Relaxed structures: Ba2Pd4BiAs3

The amount of Cu in Ba2Pd4BiAs3 was varied, by putting it in place of one Pd atom in cells of 20 and 10 atoms. In each cell the atoms and the lattice relaxed.

Ba2Pd4BiAs3 (I4mm), relaxed in WC (SIESTA):
{"group": "I4mm", "cell": {"a": 6.242, "c": 11.837}, "sites": [["As", "2a", 0, 0, 0.1293], ["As", "2a", 0, 0, 0.6308], ["As", "2a", 0, 0, 0.8654], ["Ba", "4b", 0, 0.5, 0.0124], ["Bi", "2a", 0, 0, 0.3797], ["Pd", "8c", 0.245, 0.245, 0.7425]]}

Cu substituting for Pd in Ba2Pd4BiAs3 (I4mm), 12.5% Cu, relaxed in r2SCAN (VASP):
20
Lattice="0 4.363 6.1218 0 -4.3789 6.1332 8.8286 0 0" pbc="T T T"
Ba 4.441 -0.014 0.052
Ba 8.802 -0.014 0.052
Cu 2.207 -0.052 2.949
Pd 6.621 0.027 2.909
Pd 0.067 -2.022 2.988
Pd 4.347 -2.022 2.988
Pd 4.434 2.056 2.961
Pd 8.809 2.056 2.961
As 6.621 2.156 4.348
As 2.207 -2.159 4.369
Bi 6.621 -2.152 4.602
Bi 2.207 2.123 4.59
Ba 4.424 -0.007 6.392
Ba 8.819 -0.007 6.392
As 2.207 -2.254 7.804
As 6.621 -2.179 7.805
As 2.207 2.207 7.792
As 6.621 2.152 7.811
Pd 6.621 -0.052 9.148
Pd 2.207 0.028 9.126

Cu substituting for Pd in Ba2Pd4BiAs3 (I4mm), 12.5% Cu, relaxed in PBEsol (VASP):
20
Lattice="0 4.3177 5.9812 0 -4.3369 5.9947 8.7286 0 0" pbc="T T T"
Ba 4.383 -0.013 0.049
Ba 8.709 -0.013 0.049
Pd 0.061 -2.018 2.923
Pd 4.303 -2.018 2.923
Cu 2.182 -0.051 2.875
Pd 6.546 0.025 2.854
Pd 4.387 2.047 2.894
Pd 8.706 2.047 2.894
As 2.182 -2.137 4.328
As 6.546 2.133 4.309
Bi 6.546 -2.135 4.532
Bi 2.182 2.102 4.512
Ba 4.369 -0.007 6.228
Ba 8.724 -0.007 6.228
As 2.182 -2.224 7.583
As 6.546 -2.164 7.595
As 6.546 2.13 7.594
As 2.182 2.181 7.584
Pd 6.546 -0.056 8.934
Pd 2.182 0.026 8.917

Cu substituting for Pd in Ba2Pd4BiAs3 (I4mm), 12.5% Cu, relaxed in WC (SIESTA):
20
Lattice="0 4.3477 5.9997 0 -4.3647 6.0117 8.7819 0 0" pbc="T T T"
Ba 4.408 -0.01 0.052
Ba 8.765 -0.01 0.052
Pd 0.066 -2.011 2.928
Pd 4.325 -2.011 2.928
Cu 2.195 -0.055 2.886
Pd 6.586 0.03 2.859
Pd 4.421 2.034 2.904
Pd 8.751 2.034 2.904
As 2.195 -2.151 4.386
As 6.586 2.145 4.361
Bi 2.195 2.123 4.542
Bi 6.586 -2.148 4.556
Ba 0.004 -0.009 6.259
Ba 4.387 -0.009 6.259
As 2.195 -2.236 7.576
As 6.586 -2.176 7.578
As 6.586 2.146 7.583
As 2.195 2.201 7.572
Pd 2.195 0.038 8.944
Pd 6.586 -0.062 8.961

Cu substituting for Pd in Ba2Pd4BiAs3 (I4mm), 25% Cu, relaxed in r2SCAN (VASP):
10
Lattice="-4.3883 4.2983 -0.0102 -4.3883 -4.2983 0.0102 4.3883 -0.0141 6.2221" pbc="T T T"
Ba -4.378 -0.013 0.168
Ba -0.01 -0.013 0.168
As -2.194 -2.227 1.723
As -2.194 2.181 1.676
Pd -4.439 -2.109 3.029
Pd -2.194 0.03 3.006
Pd -4.338 2.189 3.019
Cu -2.194 4.231 3.014
As -2.194 2.167 4.422
Bi -2.194 -2.195 4.653

Cu substituting for Pd in Ba2Pd4BiAs3 (I4mm), 25% Cu, relaxed in PBEsol (VASP):
10
Lattice="-4.3437 4.264 -0.0097 -4.3437 -4.264 0.0097 4.3437 -0.0136 6.0759" pbc="T T T"
Ba -4.336 -0.01 0.158
Ba -0.008 -0.01 0.158
As -2.172 -2.199 1.644
As -2.172 2.162 1.612
Cu -6.515 -0.064 2.949
Pd -2.172 0.028 2.936
Pd -4.296 2.167 2.949
Pd -4.391 -2.097 2.959
As -2.172 2.145 4.366
Bi -2.172 -2.176 4.573

Cu substituting for Pd in Ba2Pd4BiAs3 (I4mm), 25% Cu, relaxed in WC (SIESTA):
10
Lattice="-4.3735 4.2974 -0.0089 -4.3735 -4.2974 0.0089 4.3735 -0.0126 6.0843" pbc="T T T"
Ba -4.36 -0.008 0.161
Ba -0.013 -0.008 0.161
As -2.187 -2.217 1.617
As -2.187 2.185 1.577
Pd -2.187 0.036 2.93
Pd -4.428 -2.118 2.962
Pd -4.319 2.179 2.954
Cu -2.187 4.226 2.952
As -2.187 2.154 4.417
Bi -2.187 -2.182 4.597
